Relaxed structures: AlSb

In strained AlSb, one Sb atom in 18 was replaced by Sn or Te. All runs used one cell of 36 atoms, in which the atoms and the lattice normal to the strained plane relaxed.

AlSb (P3m1), under -0.75% of biaxial strain in the (0001) plane, relaxed in PBEsol (GPAW):
{"group": "P3m1", "cell": {"a": 4.317, "c": 7.153}, "sites": [["Al", "1b", "1/3", "2/3", 0.501], ["Al", "1c", "2/3", "1/3", 0.0011], ["Sb", "1b", "1/3", "2/3", 0.874], ["Sb", "1c", "2/3", "1/3", 0.3741]]}

AlSb (P3m1), under -0.75% of biaxial strain in the (0001) plane, relaxed in SCAN (VASP):
{"group": "P3m1", "cell": {"a": 4.317, "c": 7.19}, "sites": [["Al", "1b", "1/3", "2/3", 0.5012], ["Al", "1c", "2/3", "1/3", 0.0016], ["Sb", "1b", "1/3", "2/3", 0.8737], ["Sb", "1c", "2/3", "1/3", 0.3737]]}

Sn substituting for Sb in AlSb (P3m1), under -0.75% of biaxial strain in the (0001) plane, 1 in 18, relaxed in PBEsol (GPAW):
{"group": "R3m", "cell": {"a": 12.951, "c": 21.516}, "sites": [["Al", "3a", 0, 0, 0.0552], ["Al", "3a", 0, 0, 0.3883], ["Al", "3a", 0, 0, 0.7208], ["Al", "9b", 0.2187, 0.1093, 0.5542], ["Al", "9b", 0.2217, 0.4433, 0.5561], ["Al", "9b", 0.222, 0.4441, 0.8884], ["Al", "18c", 0.0014, 0.3341, 0.3882], ["Sb", "3a", 0, 0, 0.2641], ["Sb", "3a", 0, 0, 0.9312], ["Sb", "9b", 0.2216, 0.1108, 0.7656], ["Sb", "9b", 0.2216, 0.4433, 0.097], ["Sb", "9b", 0.2221, 0.4441, 0.7643], ["Sb", "18c", 0.0015, 0.3336, 0.2642], ["Sn", "3a", 0, 0, 0.5988]]}

Sn substituting for Sb in AlSb (P3m1), under -0.75% of biaxial strain in the (0001) plane, 1 in 18, relaxed in SCAN (VASP):
{"group": "R3m", "cell": {"a": 12.951, "c": 21.641}, "sites": [["Al", "3a", 0, 0, 0.0548], ["Al", "3a", 0, 0, 0.3881], ["Al", "3a", 0, 0, 0.7215], ["Al", "9b", 0.218, 0.109, 0.5544], ["Al", "9b", 0.2216, 0.4433, 0.5555], ["Al", "9b", 0.2221, 0.4442, 0.8879], ["Al", "18c", 0.0011, 0.3338, 0.388], ["Sb", "3a", 0, 0, 0.2642], ["Sb", "3a", 0, 0, 0.931], ["Sb", "9b", 0.2218, 0.4436, 0.0975], ["Sb", "9b", 0.2221, 0.4442, 0.7642], ["Sb", "9b", 0.2221, 0.1111, 0.7656], ["Sb", "18c", 0.0014, 0.3337, 0.2644], ["Sn", "3a", 0, 0, 0.6005]]}

Te substituting for Sb in AlSb (P3m1), under -0.75% of biaxial strain in the (0001) plane, 1 in 18, relaxed in PBEsol (GPAW):
{"group": "R3m", "cell": {"a": 12.951, "c": 21.34}, "sites": [["Al", "3a", 0, 0, 0.0549], ["Al", "3a", 0, 0, 0.3896], ["Al", "3a", 0, 0, 0.725], ["Al", "9b", 0.218, 0.436, 0.2222], ["Al", "9b", 0.2211, 0.1106, 0.8872], ["Al", "9b", 0.2212, 0.1106, 0.2223], ["Al", "18c", 0.0004, 0.3322, 0.0557], ["Sb", "3a", 0, 0, 0.2651], ["Sb", "3a", 0, 0, 0.93], ["Sb", "9b", 0.2212, 0.1106, 0.0977], ["Sb", "9b", 0.2216, 0.4432, 0.4288], ["Sb", "9b", 0.222, 0.111, 0.4312], ["Sb", "18c", 0.0005, 0.3316, 0.931], ["Te", "3a", 0, 0, 0.5965]]}

Te substituting for Sb in AlSb (P3m1), under -0.75% of biaxial strain in the (0001) plane, 1 in 18, relaxed in SCAN (VASP):
{"group": "R3m", "cell": {"a": 12.951, "c": 21.479}, "sites": [["Al", "3a", 0, 0, 0.0551], ["Al", "3a", 0, 0, 0.3893], ["Al", "3a", 0, 0, 0.7244], ["Al", "9b", 0.2181, 0.4363, 0.2216], ["Al", "9b", 0.2214, 0.1107, 0.8875], ["Al", "9b", 0.2214, 0.1107, 0.222], ["Al", "18c", 0.0002, 0.3325, 0.0556], ["Sb", "3a", 0, 0, 0.265], ["Sb", "3a", 0, 0, 0.9306], ["Sb", "9b", 0.2215, 0.1108, 0.0978], ["Sb", "9b", 0.2218, 0.4437, 0.4295], ["Sb", "9b", 0.2222, 0.1111, 0.4311], ["Sb", "18c", 0.0004, 0.3321, 0.9312], ["Te", "3a", 0, 0, 0.5965]]}
